Relaxed structures: Au3Zn

In Au3Zn, every Zn atom was replaced by Mg, Ga, Ag or Sn. Each began in the structure of Au3Zn, and the atoms and the lattice relaxed within its symmetry.

Au3Zn (Pm-3m), relaxed in WC (GPAW):
{"group": "Pm-3m", "cell": {"a": 4.047}, "sites": [["Au", "3c", 0, 0.5, 0.5], ["Zn", "1a", 0, 0, 0]]}

Au3Mg (Pm-3m), relaxed in PBEsol (VASP):
{"group": "Pm-3m", "cell": {"a": 4.075}, "sites": [["Au", "3c", 0, 0.5, 0.5], ["Mg", "1a", 0, 0, 0]]}

Au3Mg (Pm-3m), relaxed in WC (GPAW):
{"group": "Pm-3m", "cell": {"a": 4.101}, "sites": [["Au", "3c", 0, 0.5, 0.5], ["Mg", "1a", 0, 0, 0]]}

Au3Ga (Pm-3m), unstable to distortion according to a learned potential, relaxed in WC (GPAW):
{"group": "Pm-3m", "cell": {"a": 4.087}, "sites": [["Au", "3c", 0, 0.5, 0.5], ["Ga", "1a", 0, 0, 0]]}

Au3Ga (Pm-3m), unstable to distortion according to a learned potential, relaxed in LDA (SIESTA):
{"group": "Pm-3m", "cell": {"a": 4.042}, "sites": [["Au", "3c", 0, 0.5, 0.5], ["Ga", "1a", 0, 0, 0]]}

Au3Ag (Pm-3m), relaxed in WC (GPAW):
{"group": "Pm-3m", "cell": {"a": 4.098}, "sites": [["Ag", "1a", 0, 0, 0], ["Au", "3c", 0, 0.5, 0.5]]}

Au3Ag (Pm-3m), relaxed in LDA (SIESTA):
{"group": "Pm-3m", "cell": {"a": 4.05}, "sites": [["Ag", "1a", 0, 0, 0], ["Au", "3c", 0, 0.5, 0.5]]}

Au3Sn (Pm-3m), unstable to distortion according to a learned potential, relaxed in WC (GPAW):
{"group": "Pm-3m", "cell": {"a": 4.221}, "sites": [["Au", "3c", 0, 0.5, 0.5], ["Sn", "1a", 0, 0, 0]]}

Au3Sn (Pm-3m), unstable to distortion according to a learned potential, relaxed in r2SCAN (VASP):
{"group": "Pm-3m", "cell": {"a": 4.237}, "sites": [["Au", "3c", 0, 0.5, 0.5], ["Sn", "1a", 0, 0, 0]]}

Au3Sn (Pm-3m), unstable to distortion according to a learned potential, relaxed in LDA (SIESTA):
{"group": "Pm-3m", "cell": {"a": 4.174}, "sites": [["Au", "3c", 0, 0.5, 0.5], ["Sn", "1a", 0, 0, 0]]}

Au3Ag (Pm-3m), held on the lattice of Au3Zn, relaxed in PBEsol (VASP):
{"group": "Pm-3m", "cell": {"a": 4.021}, "sites": [["Ag", "1a", 0, 0, 0], ["Au", "3c", 0, 0.5, 0.5]]}

Au3Ag (Pm-3m), held on the lattice of Au3Zn, relaxed in WC (GPAW):
{"group": "Pm-3m", "cell": {"a": 4.047}, "sites": [["Ag", "1a", 0, 0, 0], ["Au", "3c", 0, 0.5, 0.5]]}

Au3Ag (Pm-3m), held on the lattice of Au3Zn, relaxed in r2SCAN (VASP):
{"group": "Pm-3m", "cell": {"a": 4.06}, "sites": [["Ag", "1a", 0, 0, 0], ["Au", "3c", 0, 0.5, 0.5]]}

Au3Ag (Pm-3m), held on the lattice of Au3Zn, relaxed in LDA (SIESTA):
{"group": "Pm-3m", "cell": {"a": 3.997}, "sites": [["Ag", "1a", 0, 0, 0], ["Au", "3c", 0, 0.5, 0.5]]}
